Relaxed structures: HFeO2

In HFeO2, every Fe atom was replaced by Cr, Co or Ni. Each began in the structure of HFeO2, and the atoms and the lattice relaxed within its symmetry.

HFeO2 (Cmcm), spin-polarized, unstable to distortion according to a learned potential, relaxed in LDA (Quantum ESPRESSO):
{"group": "Cmcm", "cell": {"a": 2.75, "b": 11.406, "c": 3.729}, "sites": [["Fe", "4c", 0, 0.3217, 0.25], ["H", "4a", 0, 0, 0], ["O", "4c", 0, 0.0663, 0.75], ["O", "4c", 0, 0.2943, 0.75]]}

HCoO2 (Cmcm), unstable to distortion according to a learned potential, relaxed in LDA (Quantum ESPRESSO):
{"group": "Cmcm", "cell": {"a": 2.809, "b": 11.216, "c": 3.703}, "sites": [["Co", "4c", 0, 0.3217, 0.25], ["H", "4a", 0, 0, 0], ["O", "4c", 0, 0.0683, 0.75], ["O", "4c", 0, 0.2895, 0.75]]}

HNiO2 (Cmcm), unstable to distortion according to a learned potential, relaxed in LDA (Quantum ESPRESSO):
{"group": "Cmcm", "cell": {"a": 2.78, "b": 10.849, "c": 3.965}, "sites": [["H", "4a", 0, 0, 0], ["Ni", "4c", 0, 0.3213, 0.25], ["O", "4c", 0, 0.0636, 0.75], ["O", "4c", 0, 0.2941, 0.75]]}

HNiO2 (Cmcm), held on the lattice of HFeO2, relaxed in LDA (Quantum ESPRESSO):
{"group": "Cmcm", "cell": {"a": 2.75, "b": 11.404, "c": 3.729}, "sites": [["H", "4a", 0, 0, 0], ["Ni", "4c", 0, 0.3235, 0.25], ["O", "4c", 0, 0.0659, 0.75], ["O", "4c", 0, 0.2909, 0.75]]}
